Relaxed structures: Be2PI

Sheets with different numbers of (0001) layers were taken from layered Be2PI, stacked as in the bulk. Indices refer to the conventional cell of the ordered crystal (R3m). Each sheet stands free in vacuum, and its atoms and in-plane lattice relaxed.

Be2PI (R3m), relaxed in PBE+D3(BJ) (Quantum ESPRESSO):
{"group": "R3m", "cell": {"a": 3.699, "c": 19.905}, "sites": [["Be", "3a", 0, 0, 0.0266], ["Be", "3a", 0, 0, 0.4645], ["I", "3a", 0, 0, 0.6299], ["P", "3a", 0, 0, 0.129]]}

A sheet of Be2PI (R3m), 1 layer, relaxed in PBE+D3(BJ) (Quantum ESPRESSO):
4
Lattice="3.7065 0 0 -1.8532 3.2099 0 0 0 16.3436" pbc="T T F"
I 0 2.14 6.483
Be 0 0 7.782
P 0 0 9.806
Be 1.853 1.07 9.836

A sheet of Be2PI (R3m), 2 layers, relaxed in PBE+D3(BJ) (Quantum ESPRESSO):
8
Lattice="3.7067 0 0 -1.8534 3.2101 0 0 0 22.9782" pbc="T T F"
I 0 2.14 6.494
Be 0 0 7.782
P 0 0 9.803
Be 1.853 1.07 9.914
I 1.853 1.07 13.106
Be 0 2.14 14.391
Be 0 0 16.445
P 0 2.14 16.417

A sheet of Be2PI (R3m), 3 layers, relaxed in PBE+D3(BJ) (Quantum ESPRESSO):
12
Lattice="3.7046 0 0 -1.8523 3.2083 0 0 0 29.6128" pbc="T T F"
I 0 2.139 6.486
Be 0 0 7.772
P 0 0 9.795
Be 1.852 1.069 9.881
I 1.852 1.069 13.126
Be 0 2.139 14.399
P 0 2.139 16.425
Be 0 0 16.514
I 0 0 19.75
Be 1.852 1.069 21.03
P 1.852 1.069 23.061
Be 0 2.139 23.096
